Computed properties of EuIrGe2 (R-3m)

This crystal was modelled from SrIrGe2 (R-3m) by replacing Sr by Eu.

Method
We optimised the atoms and lattice with plane-wave PBEsol in our DFT code, keeping the symmetry. For comparison we relaxed it with the hybrid HSE06 (our DFT code).

Computing times, on virtual CPUs of a shared AMD EPYC server
Method | k-points | One run
PBEsol (our DFT code) | 11×11×11 | 68 s on 1 CPU
r2SCAN (VASP) | 11×11×11 | not given
HSE06 (our DFT code) | 9×9×9 | 64 s on 12 CPUs
HSE12s (our DFT code) | 9×9×9 | 78 s on 12 CPUs
One run is the wall time to compute the 4-atom cell from scratch, at fixed geometry with those k-points, plus any analysis of its bands, orbitals and charges, which differs between methods.

PBEsol: Without U the 4f levels lie too near the Fermi level. HSE06: An open 4f shell can settle in one of several states, which need not be the lowest. HSE06 tends to make a metal's bands too wide and its moments too large, so a GGA is often nearer to measurement. Bulk EuIrGe2 was computed with parallel spins. At its relaxed geometry under PBEsol, the lower of two antiparallel starts ends within 15 meV per magnetic atom, so the true order is left open.

Structure
data_EuIrGe2
_symmetry_space_group_name_H-M 'R-3m'
_symmetry_Int_Tables_number 166
_cell_length_a 4.164
_cell_length_b 4.164
_cell_length_c 15.264
_cell_angle_alpha 90
_cell_angle_beta 90
_cell_angle_gamma 120
loop_
_atom_site_label
_atom_site_fract_x
_atom_site_fract_y
_atom_site_fract_z
Ge1 0 0 0.2191
Eu1 0 0 0
Ir1 0 0 0.5

Stability
At 0 K, PBEsol finds no imaginary vibration at the zone centre, though HSE06 finds a vibration that is very soft or unstable.

Properties
Property | PBEsol | HSE06
Formation energy (eV/atom) | −0.691 | −0.626
Spin moment per atom (μB) | 1.67 | 1.68
Volume per atom (Å³) | 19.10 | 20.39
Bulk modulus (GPa) | 99 | 87

It has no band gap in PBEsol, and the states at the Fermi level are mainly Eu f. It has none in HSE06 or HSE12s either. OFR2 in the program VASP has no result, as it failed a test of convergence.